Relaxed structures from a DFT study of interstitial B in In2O3 (Ia-3)

They can include metastable forms and reference structures, such as a clean host or a free molecule. Learned potentials proposed many of the starting structures, and made any amorphous part.

A periodic cell (BIn32O48, charge +2, net moment 1 μB), relaxed in HSE06:
81
Lattice="0 0 -10.1568 0 10.1568 0 10.1568 0 0" pbc="T T T"
In 2.511 2.853 -10.155
O 3.724 1.339 -9.194
O 6.453 3.757 -9.2
O 1.415 6.473 -9.193
O 8.712 8.753 -9.2
O 6.537 1.033 -8.791
O 0.907 3.673 -8.817
O 8.777 5.996 -8.762
O 6.022 6.49 -8.814
O 4.093 8.704 -8.836
O 3.685 4.097 -8.738
O 1.279 9.339 -8.531
O 9.762 0.928 -8.443
In 5.068 2.587 -7.964
In 10.102 7.477 -8.01
B 0.448 0 -7.62
In 3.096 0.001 -7.619
In 7.906 0 -7.618
In 2.182 5.079 -7.618
In 7.232 5.079 -7.618
In 5.068 7.571 -7.273
In 10.103 2.68 -7.227
O 9.765 9.229 -6.794
O 1.28 0.821 -6.709
O 8.777 4.16 -6.476
O 3.684 6.062 -6.497
O 4.094 1.454 -6.401
O 6.022 3.668 -6.423
O 0.906 6.483 -6.421
O 6.538 9.125 -6.442
O 8.713 1.404 -6.036
O 1.416 3.686 -6.043
O 6.453 6.4 -6.038
O 3.724 8.819 -6.044
In 5.086 0.022 -5.053
In 7.576 2.909 -5.061
In 5.028 5.079 -5.076
In 2.511 7.305 -5.082
In 2.575 2.238 -5.046
In 10.146 5.074 -5.048
In 10.079 0.098 -4.924
In 7.43 7.863 -4.909
O 6.486 1.343 -4.098
O 3.635 3.763 -4.096
O 8.711 6.43 -4.112
O 1.378 8.846 -4.085
O 0.992 1.476 -3.772
O 3.721 0.983 -3.668
O 9.167 3.665 -3.723
O 6.392 4.117 -3.657
O 1.326 6.057 -3.667
O 4.073 6.514 -3.744
O 5.968 8.751 -3.692
O 8.745 9.158 -3.708
In 5.041 2.569 -2.896
In 10.155 7.59 -2.887
In 2.219 0 -2.54
In 7.225 0 -2.54
In 2.856 5.079 -2.54
In 7.931 5.078 -2.54
In 10.155 2.568 -2.194
In 5.041 7.588 -2.183
O 8.746 1 -1.371
O 5.969 1.405 -1.387
O 1.326 4.101 -1.413
O 6.392 6.04 -1.423
O 9.167 6.494 -1.358
O 3.721 9.174 -1.414
O 4.073 3.643 -1.336
O 0.992 8.681 -1.309
O 1.379 1.312 -0.996
O 8.711 3.727 -0.969
O 3.636 6.394 -0.983
O 6.486 8.814 -0.98
In 7.432 2.293 -0.169
In 10.079 10.06 -0.156
In 5.028 5.078 -0.004
In 10.146 5.083 -0.033
In 7.576 7.248 -0.019
In 2.575 7.92 -0.034
In 5.086 10.136 -0.027

A periodic cell (BIn32O48, charge +1), relaxed in HSE06:
81
Lattice="0 0 -10.1568 0 10.1568 0 10.1568 0 0" pbc="T T T"
In 0.026 5.135 -10.151
In 5.136 0.011 -10.136
In 2.589 2.949 -10.085
In 5.036 5.097 -10.143
In 7.516 7.161 -10.114
B 0.736 0.734 -9.426
O 3.779 1.399 -9.182
O 6.484 3.772 -9.195
O 1.385 6.633 -9.131
O 8.678 8.714 -9.107
O 1.317 9.728 -8.942
O 6.634 1.032 -8.778
O 9.732 1.218 -8.845
O 0.98 3.779 -8.763
O 5.994 6.492 -8.788
O 4.06 8.784 -8.798
O 3.739 4.152 -8.692
O 8.783 5.999 -8.728
In 5.133 2.578 -7.948
In 10.05 7.527 -7.874
In 2.951 0.077 -7.574
In 2.215 5.132 -7.585
In 7.265 5.072 -7.582
In 8.029 10.147 -7.592
In 5.081 7.64 -7.264
In 0.078 2.588 -7.213
O 8.838 4.1 -6.495
O 3.756 6.073 -6.484
O 6.442 9.204 -6.525
O 1.4 0.98 -6.384
O 4.153 1.47 -6.424
O 6.073 3.679 -6.407
O 0.968 6.484 -6.391
O 9.21 8.741 -6.376
O 8.785 1.364 -6.103
O 3.668 8.837 -6.062
O 1.471 3.738 -6.01
O 6.51 6.44 -6.045
In 5.098 0.02 -5.127
In 7.641 2.899 -5.082
In 0.02 5.036 -5.065
In 5.101 5.101 -5.062
In 2.581 7.264 -5.091
In 7.615 7.961 -5.069
In 0.011 0.026 -5.027
In 2.579 2.214 -5.03
O 6.493 1.374 -4.168
O 1.436 8.782 -4.164
O 3.679 3.755 -4.09
O 8.738 6.402 -4.125
O 6.039 8.737 -3.761
O 3.772 0.967 -3.679
O 9.205 3.638 -3.721
O 6.44 4.117 -3.654
O 1.375 5.994 -3.67
O 4.117 6.508 -3.723
O 8.846 9.206 -3.575
O 1.032 1.383 -3.529
In 0.049 7.515 -3.002
In 5.072 2.58 -2.898
In 7.161 0.048 -2.646
In 2.289 10.048 -2.637
In 2.899 5.08 -2.522
In 7.962 5.094 -2.548
In 5.094 7.614 -2.201
In 10.148 2.57 -2.134
O 8.713 1.058 -1.484
O 5.999 1.435 -1.38
O 1.364 4.058 -1.378
O 6.402 6.038 -1.425
O 1.058 8.677 -1.45
O 3.787 9.209 -1.421
O 4.101 3.667 -1.325
O 9.206 6.586 -1.318
O 8.742 3.786 -0.953
O 3.638 6.441 -0.959
O 6.585 8.844 -0.957
In 9.421 9.421 -0.744
O 1.221 1.315 -0.431
In 7.527 2.289 -0.113
In 2.571 8.028 -0.015

A periodic cell (BIn32O48, charge -1), relaxed in HSE06:
81
Lattice="0 0 -10.1568 0 10.1568 0 10.1568 0 0" pbc="T T T"
In 5.121 0.015 -10.125
In 2.593 2.937 -10.082
In 0.038 5.121 -10.147
In 5.066 5.09 -10.145
In 7.553 7.196 -10.136
B 0.691 0.688 -9.476
O 3.767 1.395 -9.159
O 6.504 3.757 -9.195
O 1.393 6.617 -9.121
O 9.704 1.24 -8.892
O 8.541 8.645 -8.928
O 1.274 9.698 -8.925
O 6.62 1.041 -8.77
O 1.004 3.764 -8.768
O 6.014 6.49 -8.791
O 4.052 8.777 -8.78
O 3.756 4.152 -8.691
O 8.807 5.976 -8.743
In 5.142 2.576 -7.94
In 10.042 7.555 -7.893
In 2.94 0.081 -7.571
In 2.223 5.141 -7.586
In 7.278 5.077 -7.597
In 8.007 10.147 -7.571
In 5.087 7.638 -7.262
In 0.083 2.591 -7.225
O 8.845 4.109 -6.501
O 3.761 6.081 -6.475
O 6.427 9.208 -6.5
O 1.396 1.003 -6.397
O 4.154 1.472 -6.406
O 6.083 3.687 -6.402
O 0.968 6.503 -6.406
O 9.242 8.758 -6.361
O 8.779 1.382 -6.113
O 3.662 8.844 -6.052
O 1.472 3.755 -6.009
O 6.523 6.443 -6.047
In 5.089 0.016 -5.095
In 7.639 2.899 -5.076
In 0.017 5.066 -5.073
In 5.109 5.108 -5.053
In 2.566 7.277 -5.084
In 7.625 7.977 -5.074
In 0.017 0.037 -5.043
In 2.577 2.222 -5.021
O 6.49 1.37 -4.15
O 1.42 8.807 -4.185
O 3.687 3.761 -4.081
O 8.742 6.419 -4.124
O 3.756 0.968 -3.658
O 9.208 3.662 -3.737
O 1.371 6.012 -3.673
O 4.116 6.521 -3.718
O 6.038 8.741 -3.743
O 8.808 9.222 -3.698
O 6.445 4.115 -3.64
O 1.04 1.393 -3.546
In 0.027 7.553 -2.967
In 5.078 2.565 -2.886
In 7.196 0.026 -2.61
In 2.267 10.043 -2.604
In 2.9 5.087 -2.523
In 7.977 5.089 -2.537
In 10.148 2.592 -2.156
In 5.087 7.625 -2.185
O 8.644 1.237 -1.626
O 1.235 8.535 -1.518
O 5.976 1.418 -1.356
O 1.382 4.051 -1.384
O 6.419 6.038 -1.42
O 9.223 6.466 -1.355
O 3.801 9.242 -1.404
O 4.111 3.662 -1.318
O 3.661 6.426 -0.953
O 8.758 3.803 -0.921
O 6.465 8.806 -0.94
In 9.393 9.393 -0.771
O 1.241 1.269 -0.468
In 7.554 2.27 -0.123
In 2.591 8.007 -0.013

A periodic cell (BIn32O48, net moment 1 μB), relaxed in HSE06:
81
Lattice="0 0 -10.1568 0 10.1568 0 10.1568 0 0" pbc="T T T"
In 5.115 0.017 -10.134
In 2.593 2.946 -10.081
In 0.029 5.115 -10.145
In 5.057 5.096 -10.145
In 7.541 7.184 -10.138
B 0.718 0.717 -9.444
O 3.77 1.401 -9.165
O 6.498 3.764 -9.192
O 1.39 6.618 -9.128
O 8.631 8.7 -9.036
O 9.713 1.241 -8.876
O 1.284 9.711 -8.921
O 6.619 1.035 -8.772
O 0.998 3.769 -8.761
O 6.01 6.498 -8.793
O 4.049 8.784 -8.787
O 3.751 4.155 -8.69
O 8.796 5.997 -8.739
In 5.141 2.579 -7.943
In 10.055 7.545 -7.892
In 2.947 0.082 -7.57
In 2.22 5.14 -7.583
In 7.273 5.079 -7.592
In 8.018 10.148 -7.585
In 5.081 7.641 -7.264
In 0.083 2.592 -7.215
O 8.844 4.11 -6.499
O 3.759 6.08 -6.476
O 6.434 9.206 -6.516
O 1.402 0.998 -6.393
O 4.156 1.472 -6.412
O 6.081 3.686 -6.404
O 0.971 6.497 -6.399
O 9.225 8.749 -6.383
O 8.785 1.376 -6.115
O 3.664 8.844 -6.052
O 1.472 3.75 -6.007
O 6.515 6.443 -6.05
In 5.097 0.017 -5.106
In 7.641 2.898 -5.082
In 0.018 5.056 -5.066
In 5.108 5.107 -5.056
In 2.572 7.272 -5.083
In 7.619 7.971 -5.077
In 0.018 0.028 -5.048
In 2.58 2.219 -5.023
O 6.499 1.369 -4.153
O 1.424 8.795 -4.165
O 3.687 3.758 -4.082
O 8.737 6.411 -4.127
O 6.035 8.736 -3.752
O 3.764 0.97 -3.666
O 9.206 3.646 -3.729
O 1.37 6.009 -3.664
O 4.114 6.513 -3.719
O 8.818 9.219 -3.679
O 6.444 4.113 -3.649
O 1.034 1.39 -3.545
In 0.025 7.54 -2.978
In 5.08 2.571 -2.89
In 7.185 0.023 -2.622
In 2.271 10.053 -2.618
In 2.899 5.08 -2.522
In 7.972 5.085 -2.543
In 5.085 7.618 -2.191
In 10.148 2.578 -2.145
O 8.7 1.127 -1.533
O 1.128 8.628 -1.463
O 5.998 1.423 -1.367
O 1.377 4.047 -1.378
O 6.411 6.035 -1.426
O 3.78 9.225 -1.414
O 4.111 3.663 -1.318
O 9.22 6.484 -1.345
O 3.646 6.433 -0.957
O 8.749 3.78 -0.938
O 6.483 8.816 -0.943
In 9.401 9.4 -0.764
O 1.241 1.284 -0.449
In 7.545 2.271 -0.109
In 2.579 8.017 -0.015

A periodic cell (BIn32O48, charge +2, net moment 1 μB), relaxed in HSE06:
81
Lattice="0 0 -10.1568 0 10.1568 0 10.1568 0 0" pbc="T T T"
In 0.024 5.139 -10.15
In 5.14 0.012 -10.138
In 2.588 2.955 -10.085
In 5.03 5.1 -10.142
In 7.513 7.155 -10.113
B 0.742 0.74 -9.42
O 3.784 1.402 -9.187
O 6.48 3.771 -9.196
O 1.376 6.643 -9.137
O 8.69 8.711 -9.12
O 1.33 9.734 -8.948
O 6.644 1.026 -8.787
O 9.736 1.213 -8.832
O 0.975 3.783 -8.76
O 5.993 6.492 -8.789
O 4.067 8.787 -8.804
O 3.734 4.155 -8.695
O 8.779 5.998 -8.726
In 5.128 2.581 -7.95
In 10.046 7.518 -7.869
In 2.957 0.077 -7.574
In 2.212 5.128 -7.581
In 7.262 5.068 -7.58
In 8.034 10.149 -7.592
In 5.081 7.638 -7.263
In 0.078 2.587 -7.207
O 8.836 4.097 -6.491
O 3.754 6.071 -6.486
O 6.449 9.202 -6.526
O 1.403 0.975 -6.379
O 4.156 1.467 -6.428
O 6.072 3.676 -6.409
O 0.966 6.48 -6.392
O 9.209 8.74 -6.378
O 8.788 1.358 -6.095
O 3.672 8.835 -6.065
O 1.468 3.734 -6.007
O 6.508 6.438 -6.046
In 5.101 0.02 -5.132
In 7.639 2.899 -5.082
In 0.021 5.03 -5.063
In 5.098 5.097 -5.065
In 2.583 7.261 -5.095
In 7.612 7.957 -5.069
In 0.013 0.024 -5.023
In 2.582 2.212 -5.035
O 6.493 1.374 -4.169
O 1.437 8.778 -4.165
O 3.677 3.753 -4.092
O 8.736 6.401 -4.123
O 6.041 8.736 -3.761
O 3.772 0.966 -3.683
O 9.203 3.637 -3.714
O 6.439 4.116 -3.655
O 1.374 5.993 -3.671
O 4.117 6.508 -3.725
O 8.851 9.203 -3.555
O 1.026 1.375 -3.518
In 0.051 7.512 -3.007
In 5.069 2.582 -2.901
In 7.155 0.05 -2.65
In 7.958 5.093 -2.551
In 2.294 10.044 -2.646
In 2.9 5.08 -2.525
In 5.094 7.611 -2.206
In 10.149 2.57 -2.129
O 8.711 1.044 -1.473
O 1.044 8.689 -1.452
O 5.998 1.436 -1.384
O 1.359 4.066 -1.375
O 6.402 6.04 -1.426
O 3.785 9.208 -1.423
O 4.098 3.671 -1.327
O 9.204 6.605 -1.313
O 8.74 3.784 -0.955
O 3.637 6.448 -0.961
O 6.606 8.85 -0.959
In 9.431 9.431 -0.733
O 1.215 1.328 -0.425
In 7.517 2.294 -0.118
In 2.571 8.033 -0.014

A periodic cell (BIn32O48, charge +3), relaxed in DD-RSH-CAM:
81
Lattice="0 0 -10.1568 0 10.1568 0 10.1568 0 0" pbc="T T T"
O 3.739 1.346 -9.191
O 6.438 3.753 -9.203
O 1.414 6.48 -9.201
O 8.73 8.75 -9.208
O 6.559 1.032 -8.801
O 0.91 3.681 -8.804
O 8.778 6.007 -8.761
O 6.025 6.482 -8.803
O 4.087 8.712 -8.832
O 3.678 4.098 -8.747
O 1.281 9.352 -8.532
O 9.767 0.925 -8.429
In 5.065 2.591 -7.966
In 10.118 7.484 -8.027
B 0.45 0 -7.619
In 3.097 0.001 -7.618
In 7.918 0 -7.618
In 2.178 5.079 -7.619
In 7.235 5.079 -7.618
In 5.065 7.566 -7.271
In 10.119 2.673 -7.209
O 9.77 9.232 -6.808
O 1.281 0.809 -6.707
O 8.778 4.15 -6.476
O 3.678 6.06 -6.491
O 4.088 1.445 -6.404
O 6.026 3.675 -6.433
O 0.91 6.477 -6.432
O 6.559 9.125 -6.436
O 8.73 1.407 -6.027
O 1.414 3.679 -6.035
O 6.438 6.404 -6.034
O 3.739 8.812 -6.046
In 7.579 2.906 -5.063
In 5.029 5.074 -5.074
In 10.136 5.083 -5.055
In 2.518 7.293 -5.076
In 5.082 0.021 -5.049
In 2.575 2.238 -5.035
In 10.086 0.076 -4.933
In 7.411 7.86 -4.897
O 6.473 1.344 -4.098
O 3.645 3.757 -4.092
O 8.707 6.44 -4.105
O 1.377 8.83 -4.074
O 0.982 1.457 -3.773
O 3.711 0.985 -3.672
O 9.166 3.679 -3.718
O 6.401 4.108 -3.664
O 1.324 6.055 -3.676
O 4.075 6.502 -3.736
O 5.966 8.756 -3.685
O 8.737 9.158 -3.72
In 5.038 2.568 -2.901
In 10.156 7.583 -2.884
In 2.213 0 -2.54
In 7.22 0 -2.54
In 2.854 5.079 -2.54
In 7.932 5.078 -2.54
In 10.155 2.574 -2.196
In 5.038 7.589 -2.179
O 8.737 0.999 -1.36
O 5.966 1.401 -1.395
O 1.324 4.102 -1.404
O 6.401 6.049 -1.415
O 9.167 6.478 -1.361
O 3.711 9.173 -1.409
O 4.076 3.656 -1.344
O 0.982 8.7 -1.307
O 1.377 1.328 -1.006
O 8.707 3.717 -0.974
O 3.645 6.4 -0.988
O 6.473 8.813 -0.982
In 7.411 2.297 -0.183
In 10.086 10.081 -0.147
In 2.518 2.865 -0.004
In 5.03 5.083 -0.006
In 10.136 5.074 -0.025
In 7.579 7.251 -0.017
In 2.576 7.919 -0.046
In 5.082 10.136 -0.031

A periodic cell (BIn32O48, charge +2, net moment 1 μB), relaxed in DD-RSH-CAM:
81
Lattice="0 0 -10.1568 0 10.1568 0 10.1568 0 0" pbc="T T T"
In 0.019 5.131 -10.152
In 5.131 0.011 -10.144
In 2.594 2.97 -10.085
In 5.032 5.11 -10.146
In 7.518 7.166 -10.13
B 0.775 0.772 -9.387
O 3.801 1.414 -9.188
O 6.462 3.77 -9.197
O 1.36 6.66 -9.14
O 8.698 8.705 -9.125
O 1.38 9.771 -8.971
O 6.661 1.023 -8.803
O 9.774 1.189 -8.782
O 6.003 6.493 -8.793
O 4.066 8.79 -8.805
O 0.974 3.8 -8.748
O 3.729 4.162 -8.703
O 8.768 5.994 -8.735
In 5.125 2.585 -7.952
In 10.026 7.487 -7.862
In 2.972 0.077 -7.569
In 2.211 5.125 -7.578
In 7.256 5.068 -7.584
In 8.033 10.144 -7.59
In 5.082 7.636 -7.268
In 0.078 2.593 -7.191
O 8.828 4.095 -6.481
O 3.747 6.072 -6.48
O 6.452 9.198 -6.521
O 1.415 0.974 -6.362
O 4.164 1.459 -6.433
O 6.073 3.682 -6.416
O 0.966 6.461 -6.393
O 9.203 8.734 -6.392
O 8.791 1.357 -6.097
O 6.5 6.439 -6.053
O 3.683 8.827 -6.067
O 1.46 3.729 -6
In 5.111 0.016 -5.131
In 7.636 2.894 -5.082
In 0.017 5.031 -5.053
In 5.098 5.097 -5.065
In 2.579 7.256 -5.094
In 7.61 7.955 -5.072
In 0.012 0.018 -5.031
In 2.586 2.21 -5.038
O 6.494 1.369 -4.16
O 1.428 8.768 -4.169
O 3.683 3.746 -4.09
O 8.736 6.404 -4.12
O 6.044 8.736 -3.759
O 3.771 0.965 -3.701
O 9.198 3.641 -3.711
O 6.44 4.11 -3.664
O 1.37 6.002 -3.669
O 4.11 6.498 -3.723
O 8.842 9.193 -3.593
O 1.024 1.359 -3.502
In 0.033 7.517 -2.996
In 5.069 2.578 -2.906
In 2.302 10.025 -2.676
In 7.167 0.032 -2.645
In 7.956 5.091 -2.554
In 2.895 5.081 -2.526
In 5.092 7.608 -2.207
In 10.144 2.572 -2.131
O 8.705 1.039 -1.465
O 1.039 8.697 -1.458
O 5.994 1.427 -1.395
O 1.358 4.064 -1.373
O 6.404 6.043 -1.427
O 3.771 9.202 -1.429
O 4.095 3.682 -1.335
O 9.193 6.567 -1.322
O 8.734 3.77 -0.96
O 3.641 6.451 -0.965
O 6.569 8.841 -0.97
In 9.503 9.503 -0.661
O 1.191 1.378 -0.387
In 7.487 2.301 -0.137
In 2.573 8.031 -0.019

A periodic cell (BIn32O48, charge +1), relaxed in DD-RSH-CAM:
81
Lattice="0 0 -10.1568 0 10.1568 0 10.1568 0 0" pbc="T T T"
In 0.02 5.127 -10.152
In 5.128 0.01 -10.142
In 2.594 2.964 -10.083
In 5.035 5.107 -10.145
In 7.52 7.17 -10.128
B 0.766 0.763 -9.396
O 3.795 1.411 -9.183
O 6.466 3.77 -9.197
O 1.369 6.647 -9.133
O 8.688 8.708 -9.112
O 1.362 9.762 -8.96
O 6.648 1.03 -8.794
O 9.766 1.199 -8.799
O 0.98 3.795 -8.751
O 6.003 6.493 -8.792
O 4.059 8.788 -8.801
O 3.733 4.159 -8.7
O 8.772 5.994 -8.736
In 5.131 2.581 -7.95
In 10.031 7.498 -7.867
In 2.966 0.078 -7.569
In 2.213 5.13 -7.581
In 7.26 5.071 -7.585
In 8.028 10.142 -7.592
In 5.082 7.638 -7.268
In 0.079 2.593 -7.198
O 8.831 4.097 -6.485
O 3.749 6.074 -6.479
O 6.447 9.199 -6.52
O 1.412 0.979 -6.368
O 4.161 1.462 -6.429
O 6.075 3.684 -6.414
O 0.967 6.466 -6.393
O 9.204 8.737 -6.388
O 8.789 1.362 -6.104
O 6.5 6.44 -6.051
O 3.679 8.83 -6.065
O 1.463 3.733 -6.003
In 5.108 0.017 -5.127
In 7.639 2.894 -5.082
In 0.018 5.035 -5.056
In 5.1 5.099 -5.063
In 2.578 7.259 -5.092
In 7.612 7.958 -5.071
In 0.011 0.02 -5.035
In 2.582 2.212 -5.033
O 6.494 1.371 -4.159
O 1.427 8.771 -4.169
O 3.684 3.749 -4.088
O 8.738 6.404 -4.121
O 6.042 8.738 -3.758
O 3.771 0.966 -3.696
O 9.2 3.642 -3.717
O 6.441 4.111 -3.663
O 1.372 6.002 -3.67
O 4.112 6.499 -3.722
O 8.84 9.197 -3.601
O 1.031 1.368 -3.514
In 0.035 7.519 -2.992
In 5.071 2.577 -2.903
In 2.297 10.029 -2.666
In 7.17 0.034 -2.643
In 7.959 5.092 -2.551
In 2.895 5.08 -2.524
In 5.092 7.611 -2.204
In 10.142 2.571 -2.136
O 8.707 1.052 -1.475
O 1.052 8.687 -1.456
O 5.994 1.426 -1.391
O 1.362 4.057 -1.374
O 6.404 6.042 -1.425
O 3.775 9.203 -1.426
O 4.098 3.678 -1.332
O 9.197 6.56 -1.324
O 8.737 3.775 -0.96
O 3.642 6.445 -0.964
O 6.56 8.839 -0.966
In 9.48 9.48 -0.684
O 1.202 1.36 -0.396
In 7.497 2.296 -0.133
In 2.571 8.027 -0.02

A periodic cell (BIn32O48, charge +2, net moment 1 μB), relaxed in DD-RSH-CAM:
81
Lattice="0 0 -10.1568 0 10.1568 0 10.1568 0 0" pbc="T T T"
O 3.736 1.343 -9.192
O 6.437 3.755 -9.202
O 1.412 6.48 -9.196
O 8.724 8.748 -9.207
O 6.552 1.035 -8.797
O 0.909 3.68 -8.81
O 8.777 6.002 -8.763
O 6.025 6.486 -8.805
O 4.087 8.711 -8.833
O 3.675 4.099 -8.746
O 1.276 9.351 -8.528
O 9.768 0.919 -8.429
In 5.063 2.591 -7.966
In 10.111 7.484 -8.021
B 0.452 0 -7.619
In 3.092 0.001 -7.619
In 7.911 0 -7.618
In 2.176 5.079 -7.618
In 7.235 5.079 -7.618
In 5.063 7.566 -7.271
In 10.112 2.673 -7.217
O 9.77 9.237 -6.809
O 1.276 0.807 -6.711
O 8.777 4.154 -6.476
O 3.674 6.06 -6.489
O 4.087 1.448 -6.404
O 6.025 3.673 -6.432
O 0.908 6.476 -6.428
O 6.554 9.124 -6.436
O 8.726 1.409 -6.028
O 1.412 3.677 -6.04
O 6.437 6.403 -6.036
O 3.737 8.815 -6.047
In 7.579 2.906 -5.061
In 5.031 5.076 -5.075
In 10.138 5.082 -5.052
In 2.517 7.298 -5.076
In 5.084 0.022 -5.049
In 2.575 2.239 -5.039
In 10.082 0.083 -4.93
In 7.419 7.861 -4.904
O 6.477 1.345 -4.097
O 3.644 3.758 -4.092
O 8.708 6.435 -4.105
O 1.378 8.835 -4.075
O 0.989 1.462 -3.774
O 3.715 0.988 -3.671
O 9.168 3.677 -3.72
O 6.398 4.108 -3.663
O 1.326 6.057 -3.674
O 4.072 6.503 -3.737
O 5.968 8.753 -3.688
O 8.741 9.158 -3.714
In 5.042 2.568 -2.896
In -0.001 7.585 -2.883
In 2.22 0 -2.54
In 7.224 0 -2.54
In 2.855 5.079 -2.54
In 7.93 5.079 -2.54
In -0.001 2.573 -2.198
In 5.041 7.588 -2.183
O 8.741 1 -1.364
O 5.969 1.403 -1.391
O 1.326 4.102 -1.405
O 6.398 6.048 -1.418
O 9.168 6.483 -1.361
O 3.716 9.168 -1.411
O 4.072 3.653 -1.342
O 0.989 8.696 -1.307
O 1.379 1.323 -1.007
O 8.708 3.722 -0.977
O 3.645 6.399 -0.986
O 6.477 8.813 -0.981
In 7.42 2.295 -0.175
In 10.083 10.075 -0.15
In 2.517 2.859 -0.004
In 5.031 5.081 -0.005
In 10.138 5.075 -0.029
In 7.579 7.251 -0.019
In 2.574 7.919 -0.041
In 5.084 10.136 -0.031

A periodic cell (BIn32O48, charge -1), relaxed in DD-RSH-CAM:
81
Lattice="0 0 -10.1568 0 10.1568 0 10.1568 0 0" pbc="T T T"
In 5.109 0.015 -10.138
In 2.594 2.952 -10.078
In 0.025 5.109 -10.147
In 5.061 5.103 -10.145
In 7.551 7.206 -10.14
B 0.728 0.724 -9.439
O 3.786 1.407 -9.16
O 6.482 3.757 -9.196
O 1.376 6.631 -9.122
O 9.744 1.241 -8.852
O 8.561 8.64 -8.937
O 1.314 9.738 -8.923
O 6.634 1.041 -8.786
O 1.003 3.785 -8.755
O 6.021 6.49 -8.791
O 4.047 8.782 -8.788
O 3.748 4.163 -8.7
O 8.791 5.966 -8.749
In 5.139 2.579 -7.944
In 10.018 7.516 -7.88
In 2.954 0.084 -7.569
In 2.219 5.138 -7.583
In 7.271 5.076 -7.595
In 8.009 10.137 -7.581
In 5.088 7.639 -7.268
In 0.086 2.593 -7.21
O 8.838 4.106 -6.484
O 3.754 6.085 -6.472
O 6.436 9.203 -6.498
O 1.408 1.002 -6.377
O 4.164 1.462 -6.415
O 6.087 3.69 -6.409
O 0.966 6.481 -6.405
O 9.235 8.751 -6.373
O 8.784 1.374 -6.118
O 3.679 8.837 -6.055
O 1.462 3.747 -5.999
O 6.513 6.446 -6.048
In 0.017 0.024 -5.054
In 5.103 0.016 -5.101
In 7.64 2.893 -5.075
In 0.017 5.06 -5.06
In 5.108 5.107 -5.055
In 2.568 7.27 -5.086
In 7.625 7.973 -5.076
In 2.58 2.218 -5.024
O 1.414 8.791 -4.196
O 6.491 1.371 -4.143
O 3.69 3.753 -4.077
O 8.749 6.422 -4.118
O 3.757 0.966 -3.68
O 9.204 3.664 -3.728
O 6.447 4.114 -3.651
O 1.372 6.019 -3.673
O 4.115 6.511 -3.716
O 6.045 8.748 -3.74
O 8.805 9.221 -3.719
O 1.04 1.376 -3.531
In 0.023 7.551 -2.957
In 5.076 2.567 -2.892
In 7.207 0.022 -2.611
In 2.282 10.019 -2.643
In 2.894 5.087 -2.523
In 7.973 5.087 -2.537
In 10.138 2.582 -2.154
In 5.086 7.625 -2.189
O 8.64 1.228 -1.604
O 1.226 8.557 -1.523
O 5.966 1.413 -1.372
O 1.374 4.045 -1.38
O 6.423 6.044 -1.414
O 9.221 6.445 -1.358
O 3.79 9.235 -1.41
O 4.108 3.678 -1.325
O 3.664 6.435 -0.959
O 8.752 3.791 -0.928
O 6.443 8.803 -0.941
In 9.414 9.414 -0.749
O 1.243 1.309 -0.427
In 7.516 2.284 -0.146
In 2.582 8.009 -0.024

A periodic cell (BIn32O48, net moment 1 μB), relaxed in DD-RSH-CAM:
81
Lattice="0 0 -10.1568 0 10.1568 0 10.1568 0 0" pbc="T T T"
In 5.107 0.016 -10.143
In 2.596 2.96 -10.078
In 0.02 5.107 -10.146
In 5.053 5.106 -10.145
In 7.54 7.192 -10.144
B 0.747 0.747 -9.414
O 3.788 1.411 -9.167
O 6.48 3.763 -9.193
O 1.376 6.632 -9.129
O 8.65 8.697 -9.048
O 1.32 9.746 -8.921
O 6.634 1.034 -8.787
O 9.748 1.24 -8.841
O 0.996 3.788 -8.751
O 6.018 6.498 -8.794
O 4.044 8.787 -8.792
O 3.744 4.165 -8.7
O 8.782 5.99 -8.745
In 5.137 2.583 -7.945
In 10.035 7.514 -7.882
In 2.961 0.085 -7.567
In 2.218 5.136 -7.58
In 7.267 5.078 -7.59
In 8.02 10.141 -7.592
In 5.083 7.64 -7.27
In 0.086 2.595 -7.201
O 8.837 4.107 -6.484
O 3.752 6.083 -6.474
O 6.442 9.201 -6.513
O 1.411 0.996 -6.375
O 4.166 1.463 -6.419
O 6.084 3.689 -6.411
O 0.97 6.479 -6.4
O 9.219 8.745 -6.397
O 8.789 1.37 -6.119
O 6.505 6.444 -6.05
O 3.679 8.836 -6.055
O 1.463 3.743 -5.997
In 0.017 0.019 -5.055
In 5.107 0.017 -5.11
In 7.641 2.893 -5.08
In 0.018 5.052 -5.057
In 5.105 5.104 -5.058
In 2.573 7.266 -5.084
In 7.619 7.967 -5.08
In 2.584 2.217 -5.026
O 1.418 8.781 -4.173
O 6.499 1.368 -4.145
O 3.689 3.752 -4.079
O 8.743 6.413 -4.122
O 3.763 0.969 -3.684
O 9.202 3.649 -3.721
O 6.445 4.112 -3.658
O 1.369 6.017 -3.665
O 4.113 6.504 -3.718
O 6.041 8.742 -3.749
O 8.814 9.214 -3.697
O 1.034 1.375 -3.53
In 0.019 7.539 -2.971
In 5.079 2.572 -2.896
In 7.193 0.018 -2.623
In 2.281 10.034 -2.65
In 2.894 5.082 -2.523
In 7.968 5.082 -2.544
In 5.083 7.618 -2.195
In 10.141 2.571 -2.144
O 8.697 1.115 -1.514
O 1.115 8.648 -1.466
O 5.99 1.416 -1.381
O 1.371 4.043 -1.375
O 6.414 6.04 -1.42
O 3.766 9.218 -1.418
O 4.108 3.678 -1.326
O 9.215 6.466 -1.35
O 3.65 6.441 -0.962
O 8.745 3.766 -0.944
O 6.465 8.812 -0.947
In 9.433 9.432 -0.732
O 1.24 1.319 -0.414
In 7.513 2.281 -0.129
In 2.571 8.018 -0.022
